Crystal record: TiSiO4 (Pmmm)

TiSiO4 was built from GeSiO4 (Pmmm; itself made from GeO2 by substitution) by replacing Ge by Ti.

How was it computed?
Structure relaxed by PBEsol in the program VASP. Also run on that structure: the hybrid PBE0 (VASP). Relaxed separately: the machine-learned potential MACE-MPA-0+D3(BJ).

Computing times, on virtual CPUs of a shared Intel Xeon server
Method | k-points | One run
PBEsol (VASP) | 10×5×5 | 2 min on 1 CPU
mBJ (VASP) | 10×5×5 | 15 min on 1 CPU
PBE0 (VASP) | 6×3×3 | 5.9 min on 12 CPUs
MACE-MPA-0+D3(BJ) | n/a | under 1 s on 1 CPU
One run is the wall time to compute the 12-atom cell from scratch, at fixed geometry with those k-points, plus any analysis of its bands, orbitals and charges, which differs between methods.

Where are the atoms?
The crystal is orthorhombic (Pmmm). Its primitive cell in JSON:
{"lattice_angstrom": [[2.7974, 0.0, 0.0], [0.0, 6.2608, 0.0], [0.0, 0.0, 6.2888]], "species": ["O", "O", "O", "O", "O", "O", "O", "O", "Si", "Si", "Ti", "Ti"], "fractional": [[0.0, 0.0, 0.3023], [0.5, 0.3186, 0.5], [0.0, 0.0, 0.6977], [0.5, 0.6814, 0.5], [0.0, 0.5, 0.8092], [0.5, 0.7889, 0.0], [0.0, 0.5, 0.1908], [0.5, 0.2111, 0.0], [0.5, 0.5, 0.0], [0.0, 0.5, 0.5], [0.5, 0.0, 0.5], [0.0, 0.0, 0.0]]}

What is known of its stability?
At 0 K, PBEsol finds it unstable, with imaginary vibration at the zone centre (down to 128i cm⁻¹).

What does the calculation predict?
Band gap (eV): PBEsol gives 1.22, PBE0 gives 3.61
Formation energy (eV/atom): PBEsol gives −2.894, MACE-MPA-0+D3(BJ) gives −2.978
Volume per atom (Å³): PBEsol gives 9.18, MACE-MPA-0+D3(BJ) gives 9.21
Bulk modulus (GPa): PBEsol gives 249, MACE-MPA-0+D3(BJ) gives 242

In PBEsol the gap is direct; the valence edge is mainly O p; the conduction edge is mainly Ti d.